Magnetic moments of K3ScV2O8 (P-3m1)

The starting structure is Materials Project mp-1104363.

Method
VASP relaxed the atoms and the lattice in PBE+U, with PBE PAW potentials (O, K_sv, Sc_sv, V_pv), a 520 eV cutoff, Gaussian smearing of 0.05 eV, U = 3.25 eV on V d and 5×5×3 k-points along the computed cell's own vectors. r2SCAN was run once at that geometry, with no U, from the same starting spins. The spins are collinear and spin–orbit coupling is left out, so no moment has an orbital part. An atom's moment is the part within a sphere round it, so the atoms' moments needn't add up to the cell's.

Computing times, on virtual CPUs of a shared server
Method | k-points | Work | Runs | Total CPU time
PBE+U (VASP) | 5×5×3 | 1 cell of 14 atoms, relaxed | 5 | 2.1 h
r2SCAN (VASP) | 5×5×3 | 1 cell of 14 atoms, fixed geometry | 1 | 18 min
A total includes any relaxation, mostly from another method's geometry, and further runs for band edges, spin states, other properties or references, whose cells and meshes can differ.

The PBE+U formation energy is against the pure elements, each relaxed by the same method but with no U on V. It includes the fitted corrections of Wang et al. (2021) that the Materials Project uses: −0.687 eV for each O and −1.700 eV for each V. In a test on known compounds, such values lay typically 0.05 eV per atom from measured enthalpies, and over 0.18 in one case of ten. It doesn't show whether the crystal is stable against other compounds.

Results
Property | Method and value
Net spin moment of the 14-atom cell | PBE+U gives 0.00 μB, r2SCAN gives 0.01 μB
Formation energy | PBE+U gives −2.710 eV/atom
Volume | PBE+U gives 16.06 Å³ per atom

In PBE+U the state given has no atom with a moment of 0.1 μB or more, and a gap at the computed k-points. Its spins started with sizes of 3 μB on V. The crystal was first relaxed from a start with parallel spins, and two other patterns of signs were then tried at that geometry. Both ended with much the same moments as the first. An order that wasn't tried may lie lower. The relaxation kept the symmetry of the atoms and their starting spins. Any distortions of under 0.02 Å were then averaged out.

Structure
The crystal is trigonal (P-3m1). Its 14-atom cell in POSCAR format:
K3ScV2O8
1.0
5.8505 0 0
-2.9252 5.0667 0
0 0 7.5866
O K Sc V
8 3 1 2
Direct
0.3333 0.6667 0.0325
0.6667 0.3333 0.9675
0.1696 0.8304 0.3346
0.8304 0.1696 0.6654
0.1696 0.3393 0.3346
0.8304 0.6607 0.6654
0.6607 0.8304 0.3346
0.3393 0.1696 0.6654
0.3333 0.6667 0.6897
0.6667 0.3333 0.3103
0 0 0
0 0 0.5
0.3333 0.6667 0.254
0.6667 0.3333 0.746

Spin moments in μB, in the same order of atoms:
PBE+U: 0.00 0.00 0.00 0.00 0.00 0.00 0.00 0.00 0.00 0.00 0.00 0.00 0.00 0.00
r2SCAN: 0.00 0.00 0.00 0.00 0.00 0.00 0.00 0.00 0.00 0.00 0.00 0.00 0.00 0.00

Experiment
The measured lattice constant a is 5.7638 Å at 293 K (Kimani et al., 2012), while PBE+U gives 5.850 Å. The measured lattice constant c is 7.4746 Å at 293 K (Kimani et al., 2012), while PBE+U gives 7.587 Å.